Relaxed structures: CrFeAl2Ge2

Biaxial strain was applied to CrFeAl2Ge2 in the (100) plane. Positive strain is tensile. The atoms and the rest of the lattice relaxed, so that the only stress is the imposed one.

CrFeAl2Ge2 (P-4m2), spin-polarized, relaxed in PBEsol (VASP):
{"group": "P-4m2", "cell": {"a": 3.891, "c": 5.747}, "sites": [["Al", "2g", 0, 0.5, 0.7097], ["Cr", "1b", 0.5, 0.5, 0], ["Fe", "1a", 0, 0, 0], ["Ge", "2g", 0, 0.5, 0.2693]]}

CrFeAl2Ge2 (P-4m2), +1% biaxial strain in the (100) plane, spin-polarized, relaxed in PBEsol (VASP):
{"group": "Pmm2", "cell": {"a": 3.861, "b": 3.93, "c": 5.804}, "sites": [["Al", "1b", 0, 0.5, 0.7089], ["Al", "1c", 0.5, 0, 0.2903], ["Cr", "1d", 0.5, 0.5, 0.9996], ["Fe", "1a", 0, 0, 0.0006], ["Ge", "1b", 0, 0.5, 0.2695], ["Ge", "1c", 0.5, 0, 0.7311]]}

CrFeAl2Ge2 (P-4m2), +2% biaxial strain in the (100) plane, spin-polarized, relaxed in PBEsol (VASP):
{"group": "Pmm2", "cell": {"a": 3.83, "b": 3.969, "c": 5.862}, "sites": [["Al", "1b", 0, 0.5, 0.708], ["Al", "1c", 0.5, 0, 0.2903], ["Cr", "1d", 0.5, 0.5, 0.9993], ["Fe", "1a", 0, 0, 0.0011], ["Ge", "1b", 0, 0.5, 0.2697], ["Ge", "1c", 0.5, 0, 0.7316]]}

CrFeAl2Ge2 (P-4m2), +3% biaxial strain in the (100) plane, spin-polarized, relaxed in PBEsol (VASP):
{"group": "Pmm2", "cell": {"a": 3.799, "b": 4.008, "c": 5.919}, "sites": [["Al", "1b", 0, 0.5, 0.7069], ["Al", "1c", 0.5, 0, 0.2904], ["Cr", "1d", 0.5, 0.5, 0.9989], ["Fe", "1a", 0, 0, 0.0017], ["Ge", "1b", 0, 0.5, 0.2699], ["Ge", "1c", 0.5, 0, 0.7322]]}

CrFeAl2Ge2 (P-4m2), +3% biaxial strain in the (100) plane, other dimensions held, spin-polarized, relaxed in PBEsol (VASP):
{"group": "Pmm2", "cell": {"a": 3.891, "b": 4.008, "c": 5.919}, "sites": [["Al", "1b", 0, 0.5, 0.7094], ["Al", "1c", 0.5, 0, 0.289], ["Cr", "1d", 0.5, 0.5, 0.9995], ["Fe", "1a", 0, 0, 0.0009], ["Ge", "1b", 0, 0.5, 0.2682], ["Ge", "1c", 0.5, 0, 0.733]]}
